Relaxed structures: C3H9ClSi

Hydrostatic pressure was applied to C3H9ClSi. The atoms and the lattice relaxed at each pressure.

C3H9ClSi (P21/m), relaxed in r2SCAN+rVV10 (our DFT code):
{"group": "P2_1/m", "cell": {"a": 6.113, "b": 7.563, "c": 6.526, "beta": 91.43}, "sites": [["C", "2e", 0.232, 0.75, 0.4073], ["C", "4f", 0.2393, 0.5459, 0.8164], ["Cl", "2e", 0.3327, 0.25, 0.3174], ["H", "2e", 0.0533, 0.75, 0.3949], ["H", "4f", 0.0609, 0.5385, 0.8199], ["H", "4f", 0.2913, 0.6324, 0.3292], ["H", "4f", 0.2981, 0.0722, 0.7386], ["H", "4f", 0.3021, 0.544, 0.9744], ["Si", "2e", 0.3217, 0.75, 0.6809]]}

C3H9ClSi (P21/m), at 0.5 GPa, relaxed in HSE06+D3 (VASP):
{"group": "P2_1/m", "cell": {"a": 6.139, "b": 7.488, "c": 6.439, "beta": 91.45}, "sites": [["C", "2e", 0.2339, 0.75, 0.4042], ["C", "4f", 0.2377, 0.544, 0.8172], ["Cl", "2e", 0.3365, 0.25, 0.3139], ["H", "2e", 0.0562, 0.75, 0.3915], ["H", "4f", 0.0602, 0.5376, 0.8194], ["H", "4f", 0.2932, 0.6313, 0.3256], ["H", "4f", 0.2959, 0.0748, 0.7378], ["H", "4f", 0.2992, 0.541, 0.9774], ["Si", "2e", 0.3215, 0.75, 0.6816]]}

C3H9ClSi (P21/m), at 0.5 GPa, relaxed in rVV10 (our DFT code):
{"group": "P2_1/m", "cell": {"a": 6.027, "b": 7.399, "c": 6.381, "beta": 91.31}, "sites": [["C", "2e", 0.2349, 0.75, 0.3967], ["C", "4f", 0.2399, 0.5395, 0.8179], ["Cl", "2e", 0.3211, 0.25, 0.3181], ["H", "2e", 0.0527, 0.75, 0.3836], ["H", "4f", 0.0579, 0.5331, 0.8227], ["H", "4f", 0.2958, 0.629, 0.317], ["H", "4f", 0.2982, 0.0814, 0.7361], ["H", "4f", 0.3049, 0.5361, 0.9798], ["Si", "2e", 0.3237, 0.75, 0.679]]}

C3H9ClSi (P21/m), at 0.5 GPa, relaxed in r2SCAN+D3(BJ) (our DFT code):
{"group": "P2_1/m", "cell": {"a": 6.022, "b": 7.427, "c": 6.404, "beta": 91.41}, "sites": [["C", "2e", 0.2354, 0.75, 0.401], ["C", "4f", 0.2398, 0.5423, 0.8171], ["Cl", "2e", 0.3256, 0.25, 0.316], ["H", "2e", 0.0545, 0.75, 0.3871], ["H", "4f", 0.059, 0.535, 0.8205], ["H", "4f", 0.2962, 0.6305, 0.3221], ["H", "4f", 0.2991, 0.0776, 0.7375], ["H", "4f", 0.3032, 0.5396, 0.9779], ["Si", "2e", 0.324, 0.75, 0.68]]}

C3H9ClSi (P21/m), at 0.5 GPa, relaxed in r2SCAN+rVV10 (our DFT code):
{"group": "P2_1/m", "cell": {"a": 6.005, "b": 7.419, "c": 6.403, "beta": 91.5}, "sites": [["C", "2e", 0.2337, 0.75, 0.4015], ["C", "4f", 0.2404, 0.542, 0.8182], ["Cl", "2e", 0.3244, 0.25, 0.3171], ["H", "2e", 0.0519, 0.75, 0.3879], ["H", "4f", 0.0588, 0.534, 0.8211], ["H", "4f", 0.2944, 0.6301, 0.3224], ["H", "4f", 0.3009, 0.0783, 0.7394], ["H", "4f", 0.3038, 0.5403, 0.9794], ["Si", "2e", 0.3238, 0.75, 0.6804]]}

C3H9ClSi (P21/m), at 1 GPa, relaxed in HSE06+D3 (VASP):
{"group": "P2_1/m", "cell": {"a": 6.045, "b": 7.392, "c": 6.352, "beta": 91.51}, "sites": [["C", "2e", 0.2333, 0.75, 0.4003], ["C", "4f", 0.2379, 0.5416, 0.8188], ["Cl", "2e", 0.3307, 0.25, 0.3145], ["H", "2e", 0.0529, 0.75, 0.387], ["H", "4f", 0.0577, 0.5349, 0.821], ["H", "4f", 0.2936, 0.6298, 0.3209], ["H", "4f", 0.2971, 0.0788, 0.7386], ["H", "4f", 0.3005, 0.539, 0.9811], ["Si", "2e", 0.3221, 0.75, 0.6812]]}

C3H9ClSi (P21/m), at 1 GPa, relaxed in rVV10 (our DFT code):
{"group": "P2_1/m", "cell": {"a": 5.956, "b": 7.309, "c": 6.311, "beta": 91.31}, "sites": [["C", "2e", 0.2357, 0.75, 0.3934], ["C", "4f", 0.2402, 0.537, 0.819], ["Cl", "2e", 0.3162, 0.25, 0.3179], ["H", "2e", 0.0516, 0.75, 0.3796], ["H", "4f", 0.0562, 0.5301, 0.8233], ["H", "4f", 0.2977, 0.6276, 0.3132], ["H", "4f", 0.2999, 0.0853, 0.7366], ["H", "4f", 0.3054, 0.5338, 0.9828], ["Si", "2e", 0.3246, 0.75, 0.6788]]}

C3H9ClSi (P21/m), at 1 GPa, relaxed in r2SCAN+D3(BJ) (our DFT code):
{"group": "P2_1/m", "cell": {"a": 5.943, "b": 7.328, "c": 6.32, "beta": 91.43}, "sites": [["C", "2e", 0.2359, 0.75, 0.3971], ["C", "4f", 0.2403, 0.5396, 0.8185], ["Cl", "2e", 0.3202, 0.25, 0.3163], ["H", "2e", 0.0526, 0.75, 0.3824], ["H", "4f", 0.0572, 0.5318, 0.8218], ["H", "4f", 0.2977, 0.6289, 0.3176], ["H", "4f", 0.3008, 0.0819, 0.7382], ["H", "4f", 0.3043, 0.5371, 0.9814], ["Si", "2e", 0.3249, 0.75, 0.6797]]}

C3H9ClSi (P21/m), at 1 GPa, relaxed in r2SCAN+rVV10 (our DFT code):
{"group": "P2_1/m", "cell": {"a": 5.929, "b": 7.317, "c": 6.322, "beta": 91.47}, "sites": [["C", "2e", 0.2346, 0.75, 0.3976], ["C", "4f", 0.2409, 0.5392, 0.8194], ["Cl", "2e", 0.3191, 0.25, 0.3173], ["H", "2e", 0.0506, 0.75, 0.3832], ["H", "4f", 0.0571, 0.5308, 0.8221], ["H", "4f", 0.2965, 0.6285, 0.3179], ["H", "4f", 0.3026, 0.0826, 0.7398], ["H", "4f", 0.3047, 0.5377, 0.9826], ["Si", "2e", 0.3249, 0.75, 0.68]]}

C3H9ClSi (P21/m), at 1.5 GPa, relaxed in HSE06+D3 (VASP):
{"group": "P2_1/m", "cell": {"a": 5.967, "b": 7.297, "c": 6.297, "beta": 91.56}, "sites": [["C", "2e", 0.2323, 0.75, 0.399], ["C", "4f", 0.239, 0.5391, 0.821], ["Cl", "2e", 0.3253, 0.25, 0.3154], ["H", "2e", 0.0497, 0.75, 0.386], ["H", "4f", 0.0566, 0.5316, 0.8224], ["H", "4f", 0.2932, 0.6283, 0.3189], ["H", "4f", 0.3002, 0.0829, 0.7414], ["H", "4f", 0.3016, 0.5377, 0.985], ["Si", "2e", 0.3232, 0.75, 0.6818]]}

C3H9ClSi (P21/m), at 1.5 GPa, relaxed in rVV10 (our DFT code):
{"group": "P2_1/m", "cell": {"a": 5.9, "b": 7.234, "c": 6.257, "beta": 91.27}, "sites": [["C", "2e", 0.2362, 0.75, 0.3912], ["C", "4f", 0.2405, 0.5349, 0.8201], ["Cl", "2e", 0.3123, 0.25, 0.318], ["H", "2e", 0.0504, 0.75, 0.3771], ["H", "4f", 0.0549, 0.5276, 0.8239], ["H", "4f", 0.2989, 0.6264, 0.3105], ["H", "4f", 0.3014, 0.0886, 0.7372], ["H", "4f", 0.3058, 0.532, 0.9853], ["Si", "2e", 0.3254, 0.75, 0.6788]]}

C3H9ClSi (P21/m), at 1.5 GPa, relaxed in r2SCAN+D3(BJ) (our DFT code):
{"group": "P2_1/m", "cell": {"a": 5.88, "b": 7.246, "c": 6.26, "beta": 91.46}, "sites": [["C", "2e", 0.2354, 0.75, 0.3949], ["C", "4f", 0.2409, 0.5374, 0.8203], ["Cl", "2e", 0.3159, 0.25, 0.317], ["H", "2e", 0.0503, 0.75, 0.3799], ["H", "4f", 0.056, 0.5287, 0.8224], ["H", "4f", 0.298, 0.6276, 0.3148], ["H", "4f", 0.3035, 0.0854, 0.7402], ["H", "4f", 0.3046, 0.5359, 0.9849], ["Si", "2e", 0.3256, 0.75, 0.6799]]}

C3H9ClSi (P21/m), at 1.5 GPa, relaxed in r2SCAN+rVV10 (our DFT code):
{"group": "P2_1/m", "cell": {"a": 5.869, "b": 7.236, "c": 6.264, "beta": 91.52}, "sites": [["C", "2e", 0.2343, 0.75, 0.3955], ["C", "4f", 0.2417, 0.537, 0.8212], ["Cl", "2e", 0.3149, 0.25, 0.3179], ["H", "2e", 0.0486, 0.75, 0.3808], ["H", "4f", 0.0563, 0.5275, 0.8229], ["H", "4f", 0.2969, 0.6272, 0.3154], ["H", "4f", 0.3053, 0.5364, 0.9861], ["H", "4f", 0.3055, 0.0861, 0.7418], ["Si", "2e", 0.3256, 0.75, 0.6803]]}
